Relaxed structures: K2BiAsSnS6

In K2BiAsSnS6, every K atom was replaced by Na, Ag or Tl. Each began in the structure of K2BiAsSnS6, and the atoms and the lattice relaxed within its symmetry.

Tl2BiAsSnS6 (P3), held on the lattice of K2BiAsSnS6, relaxed in r2SCAN (VASP):
{"group": "P3", "cell": {"a": 6.829, "c": 7.386}, "sites": [["As", "1c", "2/3", "1/3", 0.9497], ["Bi", "1b", "1/3", "2/3", 0.0175], ["S", "3d", 0.0758, 0.3295, 0.2237], ["S", "3d", 0.3397, 0.2451, 0.7986], ["Sn", "1a", 0, 0, 0.0209], ["Tl", "1b", "1/3", "2/3", 0.5389], ["Tl", "1c", "2/3", "1/3", 0.4058]]}

Tl2BiAsSnS6 (P3), held on the lattice of K2BiAsSnS6, relaxed in LDA (VASP):
{"group": "P3", "cell": {"a": 6.648, "c": 7.249}, "sites": [["As", "1c", "2/3", "1/3", 0.9747], ["Bi", "1b", "1/3", "2/3", 0.9889], ["S", "3d", 0.0391, 0.3357, 0.2144], ["S", "3d", 0.3397, 0.2669, 0.802], ["Sn", "1a", 0, 0, 0.0236], ["Tl", "1b", "1/3", "2/3", 0.5082], ["Tl", "1c", "2/3", "1/3", 0.4553]]}
